Crystal record: GaPbO3 (P-31m)

GaPbO3 was modelled from AlGeO3 (P-31m) by replacing Ge by Pb, then replacing Al by Ga.

How was it computed?
Structure relaxed by r2SCAN in our DFT code. Also run on that structure: the hybrid HSE06 (VASP). Relaxed separately: PBEsol (our DFT code) and the hybrid PBE0-1/3+SOC (our DFT code).

Computing times, on virtual CPUs of a shared AMD EPYC server
Method | k-points | One run
r2SCAN (our DFT code) | 6×6×4 | 22 s on 1 CPU
PBEsol (our DFT code) | 6×6×4 | 16 s on 1 CPU
LAK (VASP) | 6×6×4 | not given
TASK (VASP) | 6×6×4 | not given
HSE06 (VASP) | 4×4×2 | not given
PBE0-1/3+SOC (our DFT code) | 4×4×3 | 2.5 min on 4 CPUs
G0W0@HSE06 (VASP) | 3×3×2 | not given
One run is the wall time to compute the 10-atom cell from scratch, at fixed geometry with those k-points, plus any analysis of its bands, orbitals and charges, which differs between methods. Semilocal runs correct the energies, forces and stresses of PBE0-1/3+SOC (our DFT code) for a coarse k-mesh, and a single run's time leaves them out.

PBE0-1/3 is a global hybrid on PBE, with a third of exact exchange in place of PBE0's quarter.

Where are the atoms?
Trigonal, P-31m (No. 162), with a = 5.201 Å, c = 6.777 Å
O 6k (0, 0.3699, 0.160)
Ga 2c (1/3, 2/3, 0)
Pb 2e (0, 0, 0.282)

Ga has 6 O at 1.97 Å; Pb has 3 O at 2.09 Å.

What does the calculation predict?
Property | Method and value
Band gap (eV) | r2SCAN gives 0.14, HSE06 gives 0.80, PBEsol gives 0.00
Formation energy (eV/atom) | r2SCAN gives −1.422, PBEsol gives −1.309
Volume per atom (Å³) | r2SCAN gives 15.87, PBEsol gives 15.94, PBE0-1/3+SOC gives 15.34
Bulk modulus (GPa) | PBEsol gives 73
Shear modulus (GPa) | PBEsol gives 26
Debye temperature from elasticity (K) | PBEsol gives 260
Highest TO phonon at Γ (cm⁻¹) | r2SCAN gives 662, PBEsol gives 632

The machine-learned potential MACE-MPA-0 disagrees on the bulk modulus, giving 29 GPa.

What is known of its stability?
At 0 K, r2SCAN finds no imaginary vibration at the zone centre, though the machine-learned potential MACE-MPA-0 finds it unstable, with imaginary vibration at the zone centre (down to 99i cm⁻¹).